Relaxed structures: SrCaTi2O6

In SrCaTi2O6, every Ti atom was replaced by Zr or Hf. Each began in the structure of SrCaTi2O6, and the atoms and the lattice relaxed within its symmetry.

SrCaTi2O6 (P4mm), unstable to distortion according to a learned potential, relaxed in r2SCAN (VASP):
{"group": "P4mm", "cell": {"a": 3.883, "c": 7.795}, "sites": [["Ca", "1a", 0, 0, 0.5286], ["O", "1b", 0.5, 0.5, 0.0149], ["O", "1b", 0.5, 0.5, 0.5169], ["O", "2c", 0, 0.5, 0.2695], ["O", "2c", 0, 0.5, 0.7585], ["Sr", "1a", 0, 0, 0.0254], ["Ti", "1b", 0.5, 0.5, 0.2776], ["Ti", "1b", 0.5, 0.5, 0.7708]]}

SrCaZr2O6 (P4mm), unstable to distortion according to a learned potential, relaxed in PBEsol (Quantum ESPRESSO):
{"group": "P4mm", "cell": {"a": 4.069, "c": 8.522}, "sites": [["Ca", "1a", 0, 0, 0.5789], ["O", "1b", 0.5, 0.5, 0.0097], ["O", "1b", 0.5, 0.5, 0.5146], ["O", "2c", 0, 0.5, 0.2434], ["O", "2c", 0, 0.5, 0.7385], ["Sr", "1a", 0, 0, 0.0629], ["Zr", "1b", 0.5, 0.5, 0.283], ["Zr", "1b", 0.5, 0.5, 0.7773]]}

SrCaHf2O6 (P4mm), unstable to distortion according to a learned potential, relaxed in PBEsol (Quantum ESPRESSO):
{"group": "P4mm", "cell": {"a": 4.068, "c": 8.349}, "sites": [["Ca", "1a", 0, 0, 0.5717], ["Hf", "1b", 0.5, 0.5, 0.2781], ["Hf", "1b", 0.5, 0.5, 0.7734], ["O", "1b", 0.5, 0.5, 0.0123], ["O", "1b", 0.5, 0.5, 0.5159], ["O", "2c", 0, 0.5, 0.2479], ["O", "2c", 0, 0.5, 0.7431], ["Sr", "1a", 0, 0, 0.0569]]}

SrCaHf2O6 (P4mm), held on the lattice of SrCaTi2O6, relaxed in r2SCAN (VASP):
{"group": "P4mm", "cell": {"a": 3.883, "c": 7.796}, "sites": [["Ca", "1a", 0, 0, 0.5406], ["Hf", "1b", 0.5, 0.5, 0.2788], ["Hf", "1b", 0.5, 0.5, 0.7752], ["O", "1b", 0.5, 0.5, 0.021], ["O", "1b", 0.5, 0.5, 0.5219], ["O", "2c", 0, 0.5, 0.2591], ["O", "2c", 0, 0.5, 0.7501], ["Sr", "1a", 0, 0, 0.0344]]}

SrCaHf2O6 (P4mm), held on the lattice of SrCaTi2O6, relaxed in PBEsol (Quantum ESPRESSO):
{"group": "P4mm", "cell": {"a": 3.856, "c": 7.839}, "sites": [["Ca", "1a", 0, 0, 0.552], ["Hf", "1b", 0.5, 0.5, 0.2836], ["Hf", "1b", 0.5, 0.5, 0.7803], ["O", "1b", 0.5, 0.5, 0.0228], ["O", "1b", 0.5, 0.5, 0.5242], ["O", "2c", 0, 0.5, 0.2496], ["O", "2c", 0, 0.5, 0.743], ["Sr", "1a", 0, 0, 0.042]]}
